Relaxed structures: Pb5C3Ge2

Hydrostatic pressure was applied to Pb5C3Ge2. The atoms and the lattice relaxed at each pressure.

Pb5C3Ge2 (P3m1), unstable to distortion according to a learned potential, relaxed in r2SCAN (VASP):
{"group": "P3m1", "cell": {"a": 3.771, "c": 19.44}, "sites": [["C", "1a", 0, 0, 0.5498], ["C", "1b", "1/3", "2/3", 0.7076], ["C", "1c", "2/3", "1/3", 0.3919], ["Ge", "1a", 0, 0, 0.8896], ["Ge", "1b", "1/3", "2/3", 0.1845], ["Pb", "1a", 0, 0, 0.4316], ["Pb", "1a", 0, 0, 0.7482], ["Pb", "1b", "1/3", "2/3", 0.5892], ["Pb", "1b", "1/3", "2/3", 0.9832], ["Pb", "1c", "2/3", "1/3", 0.2745]]}

Pb5C3Ge2 (P3m1), unstable to distortion according to a learned potential, relaxed in PBEsol (GPAW):
{"group": "P3m1", "cell": {"a": 3.701, "c": 19.077}, "sites": [["C", "1a", 0, 0, 0.5483], ["C", "1b", "1/3", "2/3", 0.7088], ["C", "1c", "2/3", "1/3", 0.3877], ["Ge", "1a", 0, 0, 0.896], ["Ge", "1b", "1/3", "2/3", 0.1715], ["Pb", "1a", 0, 0, 0.429], ["Pb", "1a", 0, 0, 0.7507], ["Pb", "1b", "1/3", "2/3", 0], ["Pb", "1b", "1/3", "2/3", 0.5891], ["Pb", "1c", "2/3", "1/3", 0.2688]]}

Pb5C3Ge2 (P3m1), unstable to distortion according to a learned potential, relaxed in LDA (CP2K):
{"group": "P3m1", "cell": {"a": 3.637, "c": 18.741}, "sites": [["C", "1a", 0, 0, 0.5489], ["C", "1b", "1/3", "2/3", 0.7081], ["C", "1c", "2/3", "1/3", 0.3902], ["Ge", "1a", 0, 0, 0.8931], ["Ge", "1b", "1/3", "2/3", 0.1758], ["Pb", "1a", 0, 0, 0.4301], ["Pb", "1a", 0, 0, 0.7492], ["Pb", "1b", "1/3", "2/3", 0.589], ["Pb", "1b", "1/3", "2/3", 0.9947], ["Pb", "1c", "2/3", "1/3", 0.2709]]}

Pb5C3Ge2 (P3m1), at 0.5 GPa, relaxed in r2SCAN (VASP) (doubtful):
{"group": "P3m1", "cell": {"a": 3.758, "c": 19.261}, "sites": [["C", "1a", 0, 0, 0.5495], ["C", "1b", "1/3", "2/3", 0.7086], ["C", "1c", "2/3", "1/3", 0.3902], ["Ge", "1a", 0, 0, 0.8922], ["Ge", "1b", "1/3", "2/3", 0.1807], ["Pb", "1a", 0, 0, 0.4305], ["Pb", "1a", 0, 0, 0.7497], ["Pb", "1b", "1/3", "2/3", 0.5893], ["Pb", "1b", "1/3", "2/3", 0.9873], ["Pb", "1c", "2/3", "1/3", 0.272]]}

Pb5C3Ge2 (P3m1), at 0.5 GPa, relaxed in PBEsol (GPAW):
{"group": "P3m1", "cell": {"a": 3.688, "c": 19.021}, "sites": [["C", "1a", 0, 0, 0.5482], ["C", "1b", "1/3", "2/3", 0.709], ["C", "1c", "2/3", "1/3", 0.3873], ["Ge", "1a", 0, 0, 0.8966], ["Ge", "1b", "1/3", "2/3", 0.1702], ["Pb", "1a", 0, 0, 0.4288], ["Pb", "1a", 0, 0, 0.7512], ["Pb", "1b", "1/3", "2/3", 0.0014], ["Pb", "1b", "1/3", "2/3", 0.5892], ["Pb", "1c", "2/3", "1/3", 0.2682]]}

Pb5C3Ge2 (P3m1), at 0.5 GPa, relaxed in LDA (CP2K):
{"group": "P3m1", "cell": {"a": 3.628, "c": 18.67}, "sites": [["C", "1a", 0, 0, 0.5489], ["C", "1b", "1/3", "2/3", 0.7086], ["C", "1c", "2/3", "1/3", 0.3897], ["Ge", "1a", 0, 0, 0.8939], ["Ge", "1b", "1/3", "2/3", 0.1743], ["Pb", "1a", 0, 0, 0.4298], ["Pb", "1a", 0, 0, 0.7498], ["Pb", "1b", "1/3", "2/3", 0.5891], ["Pb", "1b", "1/3", "2/3", 0.9959], ["Pb", "1c", "2/3", "1/3", 0.2701]]}

Pb5C3Ge2 (P3m1), at 1 GPa, relaxed in r2SCAN (VASP) (doubtful):
{"group": "P3m1", "cell": {"a": 3.744, "c": 19.148}, "sites": [["C", "1a", 0, 0, 0.5492], ["C", "1b", "1/3", "2/3", 0.7092], ["C", "1c", "2/3", "1/3", 0.3892], ["Ge", "1a", 0, 0, 0.8938], ["Ge", "1b", "1/3", "2/3", 0.178], ["Pb", "1a", 0, 0, 0.4298], ["Pb", "1a", 0, 0, 0.7507], ["Pb", "1b", "1/3", "2/3", 0.5895], ["Pb", "1b", "1/3", "2/3", 0.9903], ["Pb", "1c", "2/3", "1/3", 0.2703]]}

Pb5C3Ge2 (P3m1), at 1 GPa, relaxed in PBEsol (GPAW):
{"group": "P3m1", "cell": {"a": 3.675, "c": 18.981}, "sites": [["C", "1a", 0, 0, 0.5482], ["C", "1b", "1/3", "2/3", 0.7092], ["C", "1c", "2/3", "1/3", 0.387], ["Ge", "1a", 0, 0, 0.897], ["Ge", "1b", "1/3", "2/3", 0.1688], ["Pb", "1a", 0, 0, 0.4287], ["Pb", "1a", 0, 0, 0.7516], ["Pb", "1b", "1/3", "2/3", 0.0024], ["Pb", "1b", "1/3", "2/3", 0.5893], ["Pb", "1c", "2/3", "1/3", 0.2678]]}

Pb5C3Ge2 (P3m1), at 1 GPa, relaxed in LDA (CP2K):
{"group": "P3m1", "cell": {"a": 3.619, "c": 18.61}, "sites": [["C", "1a", 0, 0, 0.5488], ["C", "1b", "1/3", "2/3", 0.7088], ["C", "1c", "2/3", "1/3", 0.3893], ["Ge", "1a", 0, 0, 0.8944], ["Ge", "1b", "1/3", "2/3", 0.1732], ["Pb", "1a", 0, 0, 0.4295], ["Pb", "1a", 0, 0, 0.7503], ["Pb", "1b", "1/3", "2/3", 0.5892], ["Pb", "1b", "1/3", "2/3", 0.997], ["Pb", "1c", "2/3", "1/3", 0.2694]]}

Pb5C3Ge2 (P3m1), at 1.5 GPa, relaxed in PBEsol (GPAW):
{"group": "P3m1", "cell": {"a": 3.654, "c": 18.992}, "sites": [["C", "1a", 0, 0, 0.5476], ["C", "1b", "1/3", "2/3", 0.7085], ["C", "1c", "2/3", "1/3", 0.3865], ["Ge", "1a", 0, 0, 0.8969], ["Ge", "1b", "1/3", "2/3", 0.1674], ["Pb", "1a", 0, 0, 0.4286], ["Pb", "1a", 0, 0, 0.7514], ["Pb", "1b", "1/3", "2/3", 0.0065], ["Pb", "1b", "1/3", "2/3", 0.5892], ["Pb", "1c", "2/3", "1/3", 0.2674]]}

Pb5C3Ge2 (P3m1), at 1.5 GPa, relaxed in LDA (CP2K):
{"group": "P3m1", "cell": {"a": 3.61, "c": 18.554}, "sites": [["C", "1a", 0, 0, 0.5488], ["C", "1b", "1/3", "2/3", 0.7091], ["C", "1c", "2/3", "1/3", 0.389], ["Ge", "1a", 0, 0, 0.895], ["Ge", "1b", "1/3", "2/3", 0.172], ["Pb", "1a", 0, 0, 0.4293], ["Pb", "1a", 0, 0, 0.7507], ["Pb", "1b", "1/3", "2/3", 0.5893], ["Pb", "1b", "1/3", "2/3", 0.9979], ["Pb", "1c", "2/3", "1/3", 0.2688]]}
